Computed properties of NiLuZn (P-62m)

NiLuZn was derived from MgLaZn (P-62m) by replacing La by Lu, then replacing Mg by Ni.

We optimised the atoms and lattice with plane-wave PBEsol, keeping the symmetry. For comparison we relaxed it with the hybrid HSE06, the machine-learned potential SevenNet-l3i5 and r2SCAN.

Computing times, on virtual CPUs of a shared AMD EPYC server
Method | k-points | One run
PBEsol | 5×5×7 | 40 s on 1 CPU
r2SCAN | 5×5×7 | 49 s on 1 CPU
HISS | 5×5×7 | 1.7 min on 6 CPUs
HSE06 | 5×5×7 | 2 min on 6 CPUs
SevenNet-l3i5 | n/a | under 1 s on 1 CPU
One run is the wall time to compute the 9-atom cell from scratch, at fixed geometry with those k-points, plus any analysis of its bands, orbitals and charges, which differs between methods.

The properties listed below are for a state with no moment on Ni. HSE06 tends to make a metal's bands too wide and its moments too large, so a GGA is often nearer to measurement. The density of states is a broadened average over interpolated bands, and can be 20% or more from the value at the Fermi level itself.

The crystal is hexagonal (P-62m). Its primitive cell in POSCAR format:
NiLuZn
1.0
6.7329 0 0
-3.3664 5.8308 0
0 0 3.741
Ni Zn Lu
3 3 3
Direct
0 0.2398 0.5
0.2398 0 0.5
0.7602 0.7602 0.5
0 0 0
0.6667 0.3333 0.5
0.3333 0.6667 0.5
0 0.5935 0
0.5935 0 0
0.4065 0.4065 0

Formation energy (eV/atom): PBEsol gives −0.311, HSE06 gives −0.268, SevenNet-l3i5 gives −0.354, r2SCAN gives −0.315
Volume per atom (Å³): PBEsol gives 16.32, HSE06 gives 17.25, SevenNet-l3i5 gives 17.26, r2SCAN gives 16.67
Bulk modulus (GPa): PBEsol gives 107, SevenNet-l3i5 gives 90, r2SCAN gives 104
Density of states at E_F (states/eV per atom): PBEsol gives 0.79, HSE06 gives 0.61, r2SCAN gives 0.75
Shear modulus (GPa): PBEsol gives 25, SevenNet-l3i5 gives 16, r2SCAN gives 26
Debye temperature from elasticity (K): PBEsol gives 208, SevenNet-l3i5 gives 171, r2SCAN gives 213

It has no band gap in PBEsol, and the states at the Fermi level are mainly Lu d and Ni d. It has none in HISS or HSE06 either.

At 0 K, PBEsol finds no imaginary vibration at the zone centre.